Relaxed structures: AlGaAs2

In AlGaAs2, a fraction x of the As atoms was replaced by P. Every composition used one cell of 12 atoms with 6 of these sites, and the atoms and the lattice relaxed.

Al3Ga3As2P4 (Cm), relaxed in PBEsol (VASP):
{"group": "Cm", "cell": {"a": 17.01, "b": 3.911, "c": 7.822, "beta": 103.3}, "sites": [["Al", "2a", 0.0807, 0.5, 0.5468], ["Al", "2a", 0.2504, 0, 0.875], ["Al", "2a", 0.4137, 0.5, 0.7016], ["As", "2a", 0.1671, 0.5, 0.3359], ["As", "2a", 0.4994, 0.5, 0.9977], ["Ga", "2a", 0.086, 0.5, 0.0373], ["Ga", "2a", 0.2536, 0, 0.3768], ["Ga", "2a", 0.4155, 0.5, 0.2122], ["P", "2a", 0.1682, 0.5, 0.8321], ["P", "2a", 0.333, 0, 0.6669], ["P", "2a", 0.3338, 0, 0.167], ["P", "2a", 0.4986, 0.5, 0.5008]]}

AlGaP2 (Cm), relaxed in PBEsol (VASP):
{"group": "Cm", "cell": {"a": 16.792, "b": 3.86, "c": 7.72, "beta": 103.29}, "sites": [["Al", "2a", 0.0835, 0.5, 0.5414], ["Al", "2a", 0.2497, 0, 0.8753], ["Al", "2a", 0.4166, 0.5, 0.7079], ["Ga", "2a", 0.0831, 0.5, 0.043], ["Ga", "2a", 0.2503, 0, 0.3738], ["Ga", "2a", 0.4167, 0.5, 0.2084], ["P", "2a", 0.0001, 0, 0.4993], ["P", "2a", 0.1662, 0.5, 0.8343], ["P", "2a", 0.1672, 0.5, 0.333], ["P", "2a", 0.333, 0, 0.6662], ["P", "2a", 0.3337, 0, 0.1667], ["P", "2a", 0.4999, 0.5, 0.0006]]}
